Relaxed structures: TiNi5Cu2

Biaxial strain was applied to TiNi5Cu2 in the (001) plane. Positive strain is tensile. The atoms and the rest of the lattice relaxed, so that the only stress is the imposed one.

TiNi5Cu2 (I4/mmm), relaxed in PBEsol (our DFT code):
{"group": "I4/mmm", "cell": {"a": 3.58, "c": 13.785}, "sites": [["Cu", "4e", 0, 0, 0.2505], ["Ni", "2b", 0, 0, 0.5], ["Ni", "8g", 0, 0.5, 0.1259], ["Ti", "2a", 0, 0, 0]]}

TiNi5Cu2 (I4/mmm), relaxed in GAM (VASP):
{"group": "I4/mmm", "cell": {"a": 3.665, "c": 14.029}, "sites": [["Cu", "4e", 0, 0, 0.2502], ["Ni", "2b", 0, 0, 0.5], ["Ni", "8g", 0, 0.5, 0.125], ["Ti", "2a", 0, 0, 0]]}

TiNi5Cu2 (I4/mmm), relaxed in r2SCAN+rVV10 (our DFT code):
{"group": "I4/mmm", "cell": {"a": 3.58, "c": 13.768}, "sites": [["Cu", "4e", 0, 0, 0.2503], ["Ni", "2b", 0, 0, 0.5], ["Ni", "8g", 0, 0.5, 0.1263], ["Ti", "2a", 0, 0, 0]]}

TiNi5Cu2 (I4/mmm), relaxed in HSE06 (our DFT code):
{"group": "I4/mmm", "cell": {"a": 3.633, "c": 13.65}, "sites": [["Cu", "4e", 0, 0, 0.2505], ["Ni", "2b", 0, 0, 0.5], ["Ni", "8g", 0, 0.5, 0.1243], ["Ti", "2a", 0, 0, 0]]}

TiNi5Cu2 (I4/mmm), relaxed in HSE12 (our DFT code):
{"group": "I4/mmm", "cell": {"a": 3.631, "c": 13.593}, "sites": [["Cu", "4e", 0, 0, 0.2505], ["Ni", "2b", 0, 0, 0.5], ["Ni", "8g", 0, 0.5, 0.124], ["Ti", "2a", 0, 0, 0]]}

TiNi5Cu2 (I4/mmm), -1.6% biaxial strain in the (001) plane, relaxed in r2SCAN (our DFT code):
{"group": "I4/mmm", "cell": {"a": 3.539, "c": 14.107}, "sites": [["Cu", "4e", 0, 0, 0.2506], ["Ni", "2b", 0, 0, 0.5], ["Ni", "8g", 0, 0.5, 0.1258], ["Ti", "2a", 0, 0, 0]]}

TiNi5Cu2 (I4/mmm), -1.6% biaxial strain in the (001) plane, relaxed in PBEsol (our DFT code):
{"group": "I4/mmm", "cell": {"a": 3.523, "c": 14.089}, "sites": [["Cu", "4e", 0, 0, 0.2507], ["Ni", "2b", 0, 0, 0.5], ["Ni", "8g", 0, 0.5, 0.1256], ["Ti", "2a", 0, 0, 0]]}

TiNi5Cu2 (I4/mmm), -1.6% biaxial strain in the (001) plane, relaxed in GAM (VASP):
{"group": "I4/mmm", "cell": {"a": 3.607, "c": 14.345}, "sites": [["Cu", "4e", 0, 0, 0.2503], ["Ni", "2b", 0, 0, 0.5], ["Ni", "8g", 0, 0.5, 0.1248], ["Ti", "2a", 0, 0, 0]]}

TiNi5Cu2 (I4/mmm), -1.6% biaxial strain in the (001) plane, relaxed in r2SCAN+rVV10 (our DFT code):
{"group": "I4/mmm", "cell": {"a": 3.523, "c": 14.076}, "sites": [["Cu", "4e", 0, 0, 0.2505], ["Ni", "2b", 0, 0, 0.5], ["Ni", "8g", 0, 0.5, 0.126], ["Ti", "2a", 0, 0, 0]]}

TiNi5Cu2 (I4/mmm), -1.6% biaxial strain in the (001) plane, relaxed in HSE06 (our DFT code):
{"group": "I4/mmm", "cell": {"a": 3.575, "c": 13.958}, "sites": [["Cu", "4e", 0, 0, 0.2505], ["Ni", "2b", 0, 0, 0.5], ["Ni", "8g", 0, 0.5, 0.1242], ["Ti", "2a", 0, 0, 0]]}

TiNi5Cu2 (I4/mmm), -1.6% biaxial strain in the (001) plane, relaxed in HSE12 (our DFT code):
{"group": "I4/mmm", "cell": {"a": 3.573, "c": 13.901}, "sites": [["Cu", "4e", 0, 0, 0.2505], ["Ni", "2b", 0, 0, 0.5], ["Ni", "8g", 0, 0.5, 0.1239], ["Ti", "2a", 0, 0, 0]]}

TiNi5Cu2 (I4/mmm), -0.8% biaxial strain in the (001) plane, relaxed in r2SCAN (our DFT code):
{"group": "I4/mmm", "cell": {"a": 3.568, "c": 13.952}, "sites": [["Cu", "4e", 0, 0, 0.2505], ["Ni", "2b", 0, 0, 0.5], ["Ni", "8g", 0, 0.5, 0.126], ["Ti", "2a", 0, 0, 0]]}

TiNi5Cu2 (I4/mmm), -0.8% biaxial strain in the (001) plane, relaxed in PBEsol (our DFT code):
{"group": "I4/mmm", "cell": {"a": 3.552, "c": 13.938}, "sites": [["Cu", "4e", 0, 0, 0.2506], ["Ni", "2b", 0, 0, 0.5], ["Ni", "8g", 0, 0.5, 0.1258], ["Ti", "2a", 0, 0, 0]]}

TiNi5Cu2 (I4/mmm), -0.8% biaxial strain in the (001) plane, relaxed in GAM (VASP):
{"group": "I4/mmm", "cell": {"a": 3.636, "c": 14.19}, "sites": [["Cu", "4e", 0, 0, 0.2502], ["Ni", "2b", 0, 0, 0.5], ["Ni", "8g", 0, 0.5, 0.1249], ["Ti", "2a", 0, 0, 0]]}

TiNi5Cu2 (I4/mmm), -0.8% biaxial strain in the (001) plane, relaxed in r2SCAN+rVV10 (our DFT code):
{"group": "I4/mmm", "cell": {"a": 3.552, "c": 13.924}, "sites": [["Cu", "4e", 0, 0, 0.2504], ["Ni", "2b", 0, 0, 0.5], ["Ni", "8g", 0, 0.5, 0.1262], ["Ti", "2a", 0, 0, 0]]}

TiNi5Cu2 (I4/mmm), -0.8% biaxial strain in the (001) plane, relaxed in HSE06 (our DFT code):
{"group": "I4/mmm", "cell": {"a": 3.604, "c": 13.804}, "sites": [["Cu", "4e", 0, 0, 0.2505], ["Ni", "2b", 0, 0, 0.5], ["Ni", "8g", 0, 0.5, 0.1242], ["Ti", "2a", 0, 0, 0]]}

TiNi5Cu2 (I4/mmm), -0.8% biaxial strain in the (001) plane, relaxed in HSE12 (our DFT code):
{"group": "I4/mmm", "cell": {"a": 3.602, "c": 13.746}, "sites": [["Cu", "4e", 0, 0, 0.2505], ["Ni", "2b", 0, 0, 0.5], ["Ni", "8g", 0, 0.5, 0.124], ["Ti", "2a", 0, 0, 0]]}

TiNi5Cu2 (I4/mmm), +0.8% biaxial strain in the (001) plane, relaxed in r2SCAN (our DFT code):
{"group": "I4/mmm", "cell": {"a": 3.625, "c": 13.63}, "sites": [["Cu", "4e", 0, 0, 0.2504], ["Ni", "2b", 0, 0, 0.5], ["Ni", "8g", 0, 0.5, 0.1262], ["Ti", "2a", 0, 0, 0]]}

TiNi5Cu2 (I4/mmm), +0.8% biaxial strain in the (001) plane, relaxed in PBEsol (our DFT code):
{"group": "I4/mmm", "cell": {"a": 3.609, "c": 13.626}, "sites": [["Cu", "4e", 0, 0, 0.2504], ["Ni", "2b", 0, 0, 0.5], ["Ni", "8g", 0, 0.5, 0.126], ["Ti", "2a", 0, 0, 0]]}

TiNi5Cu2 (I4/mmm), +0.8% biaxial strain in the (001) plane, relaxed in GAM (VASP):
{"group": "I4/mmm", "cell": {"a": 3.694, "c": 13.866}, "sites": [["Cu", "4e", 0, 0, 0.2502], ["Ni", "2b", 0, 0, 0.5], ["Ni", "8g", 0, 0.5, 0.1251], ["Ti", "2a", 0, 0, 0]]}

TiNi5Cu2 (I4/mmm), +0.8% biaxial strain in the (001) plane, relaxed in r2SCAN+rVV10 (our DFT code):
{"group": "I4/mmm", "cell": {"a": 3.609, "c": 13.606}, "sites": [["Cu", "4e", 0, 0, 0.2503], ["Ni", "2b", 0, 0, 0.5], ["Ni", "8g", 0, 0.5, 0.1264], ["Ti", "2a", 0, 0, 0]]}

TiNi5Cu2 (I4/mmm), +0.8% biaxial strain in the (001) plane, relaxed in HSE06 (our DFT code):
{"group": "I4/mmm", "cell": {"a": 3.662, "c": 13.49}, "sites": [["Cu", "4e", 0, 0, 0.2505], ["Ni", "2b", 0, 0, 0.5], ["Ni", "8g", 0, 0.5, 0.1244], ["Ti", "2a", 0, 0, 0]]}

TiNi5Cu2 (I4/mmm), +0.8% biaxial strain in the (001) plane, relaxed in HSE12 (our DFT code):
{"group": "I4/mmm", "cell": {"a": 3.66, "c": 13.433}, "sites": [["Cu", "4e", 0, 0, 0.2505], ["Ni", "2b", 0, 0, 0.5], ["Ni", "8g", 0, 0.5, 0.1241], ["Ti", "2a", 0, 0, 0]]}

TiNi5Cu2 (I4/mmm), +1.6% biaxial strain in the (001) plane, relaxed in r2SCAN (our DFT code):
{"group": "I4/mmm", "cell": {"a": 3.654, "c": 13.467}, "sites": [["Cu", "4e", 0, 0, 0.2504], ["Ni", "2b", 0, 0, 0.5], ["Ni", "8g", 0, 0.5, 0.1263], ["Ti", "2a", 0, 0, 0]]}

TiNi5Cu2 (I4/mmm), +1.6% biaxial strain in the (001) plane, relaxed in PBEsol (our DFT code):
{"group": "I4/mmm", "cell": {"a": 3.638, "c": 13.465}, "sites": [["Cu", "4e", 0, 0, 0.2504], ["Ni", "2b", 0, 0, 0.5], ["Ni", "8g", 0, 0.5, 0.1262], ["Ti", "2a", 0, 0, 0]]}

TiNi5Cu2 (I4/mmm), +1.6% biaxial strain in the (001) plane, relaxed in GAM (VASP):
{"group": "I4/mmm", "cell": {"a": 3.724, "c": 13.701}, "sites": [["Cu", "4e", 0, 0, 0.2502], ["Ni", "2b", 0, 0, 0.5], ["Ni", "8g", 0, 0.5, 0.1251], ["Ti", "2a", 0, 0, 0]]}

TiNi5Cu2 (I4/mmm), +1.6% biaxial strain in the (001) plane, relaxed in r2SCAN+rVV10 (our DFT code):
{"group": "I4/mmm", "cell": {"a": 3.638, "c": 13.444}, "sites": [["Cu", "4e", 0, 0, 0.2503], ["Ni", "2b", 0, 0, 0.5], ["Ni", "8g", 0, 0.5, 0.1265], ["Ti", "2a", 0, 0, 0]]}

TiNi5Cu2 (I4/mmm), +1.6% biaxial strain in the (001) plane, relaxed in HSE06 (our DFT code):
{"group": "I4/mmm", "cell": {"a": 3.691, "c": 13.33}, "sites": [["Cu", "4e", 0, 0, 0.2505], ["Ni", "2b", 0, 0, 0.5], ["Ni", "8g", 0, 0.5, 0.1245], ["Ti", "2a", 0, 0, 0]]}

TiNi5Cu2 (I4/mmm), +1.6% biaxial strain in the (001) plane, relaxed in HSE12 (our DFT code):
{"group": "I4/mmm", "cell": {"a": 3.689, "c": 13.272}, "sites": [["Cu", "4e", 0, 0, 0.2505], ["Ni", "2b", 0, 0, 0.5], ["Ni", "8g", 0, 0.5, 0.1242], ["Ti", "2a", 0, 0, 0]]}

TiNi5Cu2 (I4/mmm), +1.6% biaxial strain in the (001) plane, other dimensions held, relaxed in r2SCAN (our DFT code):
{"group": "I4/mmm", "cell": {"a": 3.654, "c": 13.794}, "sites": [["Cu", "4e", 0, 0, 0.2504], ["Ni", "2b", 0, 0, 0.5], ["Ni", "8g", 0, 0.5, 0.1259], ["Ti", "2a", 0, 0, 0]]}

TiNi5Cu2 (I4/mmm), +1.6% biaxial strain in the (001) plane, other dimensions held, relaxed in PBEsol (our DFT code):
{"group": "I4/mmm", "cell": {"a": 3.638, "c": 13.785}, "sites": [["Cu", "4e", 0, 0, 0.2505], ["Ni", "2b", 0, 0, 0.5], ["Ni", "8g", 0, 0.5, 0.1258], ["Ti", "2a", 0, 0, 0]]}

TiNi5Cu2 (I4/mmm), +1.6% biaxial strain in the (001) plane, other dimensions held, relaxed in GAM (VASP):
{"group": "I4/mmm", "cell": {"a": 3.724, "c": 14.028}, "sites": [["Cu", "4e", 0, 0, 0.2502], ["Ni", "2b", 0, 0, 0.5], ["Ni", "8g", 0, 0.5, 0.1247], ["Ti", "2a", 0, 0, 0]]}

TiNi5Cu2 (I4/mmm), +1.6% biaxial strain in the (001) plane, other dimensions held, relaxed in r2SCAN+rVV10 (our DFT code):
{"group": "I4/mmm", "cell": {"a": 3.638, "c": 13.768}, "sites": [["Cu", "4e", 0, 0, 0.2503], ["Ni", "2b", 0, 0, 0.5], ["Ni", "8g", 0, 0.5, 0.1261], ["Ti", "2a", 0, 0, 0]]}

TiNi5Cu2 (I4/mmm), +1.6% biaxial strain in the (001) plane, other dimensions held, relaxed in HSE06 (our DFT code):
{"group": "I4/mmm", "cell": {"a": 3.691, "c": 13.649}, "sites": [["Cu", "4e", 0, 0, 0.2505], ["Ni", "2b", 0, 0, 0.5], ["Ni", "8g", 0, 0.5, 0.1239], ["Ti", "2a", 0, 0, 0]]}

TiNi5Cu2 (I4/mmm), +1.6% biaxial strain in the (001) plane, other dimensions held, relaxed in HSE12 (our DFT code):
{"group": "I4/mmm", "cell": {"a": 3.689, "c": 13.592}, "sites": [["Cu", "4e", 0, 0, 0.2505], ["Ni", "2b", 0, 0, 0.5], ["Ni", "8g", 0, 0.5, 0.1235], ["Ti", "2a", 0, 0, 0]]}
